Relaxed structures: Fe2Ni5

Biaxial strain was applied to Fe2Ni5 in the (001) plane. Positive strain is tensile. Indices refer to the conventional cell of the ordered crystal (C2/m). On the cubic axes of the simpler crystal in which Fe and Ni aren't told apart, (001) is of the type {311}. The atoms and the rest of the lattice relaxed, so that the only stress is the imposed one.

Fe2Ni5 (C2/m), +1.5% biaxial strain in the (001) plane, spin-polarized, relaxed in PBEsol (VASP):
{"group": "C2/m", "cell": {"a": 8.299, "b": 2.498, "c": 7.293, "beta": 94.97}, "sites": [["Fe", "4i", 0.0721, 0, 0.2885], ["Ni", "2b", 0, 0.5, 0], ["Ni", "4i", 0.1432, 0.5, 0.5737], ["Ni", "4i", 0.2149, 0, 0.8598]]}

Fe2Ni5 (C2/m), +3% biaxial strain in the (001) plane, spin-polarized, relaxed in PBEsol (VASP):
{"group": "C2/m", "cell": {"a": 8.423, "b": 2.535, "c": 7.166, "beta": 94.0}, "sites": [["Fe", "4i", 0.072, 0, 0.2884], ["Ni", "2b", 0, 0.5, 0], ["Ni", "4i", 0.1428, 0.5, 0.5736], ["Ni", "4i", 0.2155, 0, 0.8595]]}

Fe2Ni5 (C2/m), +4.5% biaxial strain in the (001) plane, spin-polarized, relaxed in PBEsol (VASP):
{"group": "C2/m", "cell": {"a": 8.548, "b": 2.572, "c": 7.027, "beta": 92.72}, "sites": [["Fe", "4i", 0.0722, 0, 0.2882], ["Ni", "2b", 0, 0.5, 0], ["Ni", "4i", 0.1423, 0.5, 0.5735], ["Ni", "4i", 0.216, 0, 0.8592]]}

Fe2Ni5 (C2/m), +4.5% biaxial strain in the (001) plane, other dimensions held, spin-polarized, relaxed in PBEsol (VASP):
{"group": "C2/m", "cell": {"a": 8.544, "b": 2.572, "c": 7.417, "beta": 95.99}, "sites": [["Fe", "4i", 0.0715, 0, 0.289], ["Ni", "2b", 0, 0.5, 0], ["Ni", "4i", 0.1434, 0.5, 0.5737], ["Ni", "4i", 0.215, 0, 0.8602]]}
